Magnetic moments of ErNiGa4 (Cmcm)

The starting structure is Materials Project mp-1095496.

Method
VASP relaxed the atoms and the lattice in PBE, with PBE PAW potentials (Ni_pv, Ga_d, Er_3), a 520 eV cutoff, Gaussian smearing of 0.1 eV and 7×7×4 k-points along the computed cell's own vectors. The spins are collinear and spin–orbit coupling is left out, so no moment has an orbital part. An atom's moment is the part within a sphere round it, so the atoms' moments needn't add up to the cell's.

Computing times, on virtual CPUs of a shared Intel Xeon server
Method | k-points | Work | Runs | Total CPU time
PBE (VASP) | 7×7×4 | 1 cell of 12 atoms, relaxed | 6 | 7.3 h
A total includes any relaxation, mostly from another method's geometry, and further runs for band edges, spin states, other properties or references, whose cells and meshes can differ.

The 4f electrons of Er are frozen in the core, as in Er³⁺, so no computed moment includes theirs. By Hund's rules the free ion has 9 μB, from spin and orbit together, and a crystal's field can lower that. The PBE formation energy is against the pure elements, each relaxed by the same method, and has no fitted corrections. In a test on known compounds, such values lay typically 0.05 eV per atom from measured enthalpies, and over 0.18 in one case of ten. It doesn't show whether the crystal is stable against other compounds.

Structure
The crystal is orthorhombic, Cmcm (No. 63), with a = 4.092 Å, b = 15.195 Å, c = 6.585 Å. These and the sites are of the conventional cell, and the computed one has 12 atoms.

Element | Site | Position | Spin moment in PBE, without the 4f electrons of Er (μB)
Ni | 4c | 0, 0.2242, 1/4 | 0.00
Ga | 4b | 0, 1/2, 0 | 0.00
Ga | 4c | 0, 0.0692, 1/4 | 0.00
Ga | 8f | 0, 0.6847, 0.0511 | 0.00
Er | 4c | 0, 0.1209, 3/4 | 0.00

Results
Property | Method and value
Net spin moment of the 12-atom cell, without the 4f electrons of Er | PBE gives 0.00 μB
Formation energy | PBE gives −0.517 eV/atom
Volume | PBE gives 17.06 Å³ per atom

In PBE the state given has no atom with a moment of 0.1 μB or more, and no gap or one of under 0.1 eV. Its spins started with sizes of 1.5 μB on Ni. The crystal was first relaxed from a start with parallel spins, and two other patterns of signs were then tried at that geometry. Both ended with much the same moments as the first. An order that wasn't tried may lie lower. The relaxation kept the symmetry of the atoms and their starting spins. Any distortions of under 0.02 Å were then averaged out.